Relaxed structures: LaGa

In LaGa, a fraction x of the Ga atoms was replaced by Al. Every composition used one cell of 8 atoms with 4 of these sites, and the atoms and the lattice relaxed.

LaGa (P21/m), relaxed in PBEsol (our DFT code):
{"group": "P2_1/m", "cell": {"a": 4.46, "b": 4.171, "c": 6.112, "beta": 111.08}, "sites": [["Ga", "2e", 0.435, 0.75, 0.8675], ["La", "2e", 0.1428, 0.75, 0.2889]]}

LaGa (P21/m), relaxed in r2SCAN (our DFT code):
{"group": "P2_1/m", "cell": {"a": 4.602, "b": 4.248, "c": 6.184, "beta": 111.74}, "sites": [["Ga", "2e", 0.433, 0.75, 0.8654], ["La", "2e", 0.1379, 0.75, 0.277]]}

LaGa (P21/m), relaxed in HSE03 (our DFT code):
{"group": "P2_1/m", "cell": {"a": 4.606, "b": 4.266, "c": 6.211, "beta": 111.67}, "sites": [["Ga", "2e", 0.4332, 0.25, 0.8657], ["La", "2e", 0.1382, 0.25, 0.2775]]}

LaGa (P21/m), relaxed in HSE06 (our DFT code):
{"group": "P2_1/m", "cell": {"a": 4.612, "b": 4.271, "c": 6.198, "beta": 111.72}, "sites": [["Ga", "2e", 0.4331, 0.25, 0.8656], ["La", "2e", 0.1374, 0.25, 0.2761]]}

LaGa (P21/m), relaxed in LDA (CP2K):
{"group": "P2_1/m", "cell": {"a": 4.415, "b": 4.136, "c": 6.094, "beta": 111.04}, "sites": [["Ga", "2e", 0.4357, 0.75, 0.8687], ["La", "2e", 0.1442, 0.75, 0.2906]]}

La2AlGa (Pm), relaxed in PBEsol (our DFT code):
{"group": "Pm", "cell": {"a": 4.481, "b": 4.214, "c": 6.186, "beta": 111.18}, "sites": [["Al", "1a", 0.5627, 0, 0.1258], ["Ga", "1b", 0.4339, 0.5, 0.8671], ["La", "1a", 0.8557, 0, 0.7109], ["La", "1b", 0.1478, 0.5, 0.2962]]}

La2AlGa (Pm), relaxed in HSE03 (our DFT code):
{"group": "Pm", "cell": {"a": 4.635, "b": 4.295, "c": 6.277, "beta": 111.67}, "sites": [["Al", "1b", 0.5637, 0.5, 0.1279], ["Ga", "1a", 0.4338, 0, 0.867], ["La", "1a", 0.1414, 0, 0.2831], ["La", "1b", 0.8611, 0.5, 0.722]]}

La2AlGa (Pm), relaxed in HSE06 (our DFT code):
{"group": "Pm", "cell": {"a": 4.651, "b": 4.301, "c": 6.264, "beta": 111.74}, "sites": [["Al", "1b", 0.5639, 0.5, 0.1285], ["Ga", "1a", 0.4337, 0, 0.8666], ["La", "1a", 0.1399, 0, 0.2807], ["La", "1b", 0.8625, 0.5, 0.7242]]}

La2AlGa (Pm), relaxed in LDA (CP2K):
{"group": "Pm", "cell": {"a": 4.433, "b": 4.177, "c": 6.158, "beta": 111.0}, "sites": [["Al", "1b", 0.5618, 0.5, 0.1238], ["Ga", "1a", 0.4345, 0, 0.8691], ["La", "1a", 0.1487, 0, 0.2984], ["La", "1b", 0.855, 0.5, 0.7087]]}

La4Al3Ga (Cm), relaxed in r2SCAN (our DFT code):
{"group": "Cm", "cell": {"a": 9.351, "b": 8.644, "c": 6.282, "beta": 112.01}, "sites": [["Al", "2a", 0.1574, 0, 0.1304], ["Al", "4b", 0.0925, 0.2523, 0.8708], ["Ga", "2a", 0.1592, 0.5, 0.1341], ["La", "2a", 0.3031, 0.5, 0.7156], ["La", "2a", 0.3055, 0, 0.7223], ["La", "4b", 0.4449, 0.2499, 0.278]]}

LaAl (P21/m), relaxed in PBEsol (our DFT code):
{"group": "P2_1/m", "cell": {"a": 4.489, "b": 4.298, "c": 6.251, "beta": 110.89}, "sites": [["Al", "2e", 0.4359, 0.25, 0.8711], ["La", "2e", 0.1462, 0.25, 0.294]]}

LaAl (P21/m), relaxed in r2SCAN (our DFT code):
{"group": "P2_1/m", "cell": {"a": 4.698, "b": 4.357, "c": 6.302, "beta": 111.69}, "sites": [["Al", "2e", 0.4354, 0.75, 0.8695], ["La", "2e", 0.1385, 0.75, 0.2792]]}

LaAl (P21/m), relaxed in HSE06 (our DFT code):
{"group": "P2_1/m", "cell": {"a": 4.698, "b": 4.362, "c": 6.314, "beta": 111.74}, "sites": [["Al", "2e", 0.435, 0.25, 0.8695], ["La", "2e", 0.1383, 0.25, 0.2777]]}

LaAl (P21/m), relaxed in LDA (CP2K):
{"group": "P2_1/m", "cell": {"a": 4.429, "b": 4.26, "c": 6.222, "beta": 110.64}, "sites": [["Al", "2e", 0.4372, 0.25, 0.8735], ["La", "2e", 0.1473, 0.25, 0.2969]]}
